Relaxed structures: Ge3Cl2Br4

Biaxial strain was applied to Ge3Cl2Br4 in the (0001) plane. Positive strain is tensile. Indices refer to the conventional cell of the ordered crystal (P-3m1). The atoms and the rest of the lattice relaxed, so that the only stress is the imposed one.

Ge3Cl2Br4 (P-3m1), +1.2% biaxial strain in the (0001) plane, relaxed in r2SCAN+rVV10 (VASP):
{"group": "P-3m1", "cell": {"a": 4.0, "c": 18.297}, "sites": [["Br", "2c", 0, 0, 0.2588], ["Br", "2d", "1/3", "2/3", 0.0879], ["Cl", "2d", "1/3", "2/3", 0.577], ["Ge", "1a", 0, 0, 0], ["Ge", "2d", "1/3", "2/3", 0.3471]]}

Ge3Cl2Br4 (P-3m1), +1.2% biaxial strain in the (0001) plane, relaxed in rev-vdW-DF2 (VASP):
{"group": "P-3m1", "cell": {"a": 4.021, "c": 18.356}, "sites": [["Br", "2c", 0, 0, 0.2573], ["Br", "2d", "1/3", "2/3", 0.0884], ["Cl", "2d", "1/3", "2/3", 0.5773], ["Ge", "1a", 0, 0, 0], ["Ge", "2d", "1/3", "2/3", 0.3462]]}

Ge3Cl2Br4 (P-3m1), +2.4% biaxial strain in the (0001) plane, relaxed in r2SCAN+rVV10 (VASP):
{"group": "P-3m1", "cell": {"a": 4.048, "c": 18.061}, "sites": [["Br", "2c", 0, 0, 0.2592], ["Br", "2d", "1/3", "2/3", 0.0876], ["Cl", "2d", "1/3", "2/3", 0.5774], ["Ge", "1a", 0, 0, 0], ["Ge", "2d", "1/3", "2/3", 0.3472]]}

Ge3Cl2Br4 (P-3m1), +2.4% biaxial strain in the (0001) plane, relaxed in rev-vdW-DF2 (VASP):
{"group": "P-3m1", "cell": {"a": 4.069, "c": 18.138}, "sites": [["Br", "2c", 0, 0, 0.2583], ["Br", "2d", "1/3", "2/3", 0.0882], ["Cl", "2d", "1/3", "2/3", 0.5772], ["Ge", "1a", 0, 0, 0], ["Ge", "2d", "1/3", "2/3", 0.347]]}

Ge3Cl2Br4 (P-3m1), +3.6% biaxial strain in the (0001) plane, relaxed in r2SCAN+rVV10 (VASP):
{"group": "P-3m1", "cell": {"a": 4.095, "c": 17.819}, "sites": [["Br", "2c", 0, 0, 0.2608], ["Br", "2d", "1/3", "2/3", 0.0875], ["Cl", "2d", "1/3", "2/3", 0.5766], ["Ge", "1a", 0, 0, 0], ["Ge", "2d", "1/3", "2/3", 0.3488]]}

Ge3Cl2Br4 (P-3m1), +3.6% biaxial strain in the (0001) plane, relaxed in rev-vdW-DF2 (VASP):
{"group": "P-3m1", "cell": {"a": 4.116, "c": 17.905}, "sites": [["Br", "2c", 0, 0, 0.2593], ["Br", "2d", "1/3", "2/3", 0.088], ["Cl", "2d", "1/3", "2/3", 0.5771], ["Ge", "1a", 0, 0, 0], ["Ge", "2d", "1/3", "2/3", 0.3478]]}

Ge3Cl2Br4 (P-3m1), +3.6% biaxial strain in the (0001) plane, other dimensions held, relaxed in r2SCAN+rVV10 (VASP):
{"group": "P-3m1", "cell": {"a": 4.095, "c": 18.511}, "sites": [["Br", "2c", 0, 0, 0.2623], ["Br", "2d", "1/3", "2/3", 0.0848], ["Cl", "2d", "1/3", "2/3", 0.5797], ["Ge", "1a", 0, 0, 0], ["Ge", "2d", "1/3", "2/3", 0.3475]]}

Ge3Cl2Br4 (P-3m1), +3.6% biaxial strain in the (0001) plane, other dimensions held, relaxed in rev-vdW-DF2 (VASP):
{"group": "P-3m1", "cell": {"a": 4.116, "c": 18.565}, "sites": [["Br", "2c", 0, 0, 0.2611], ["Br", "2d", "1/3", "2/3", 0.0855], ["Cl", "2d", "1/3", "2/3", 0.5796], ["Ge", "1a", 0, 0, 0], ["Ge", "2d", "1/3", "2/3", 0.347]]}
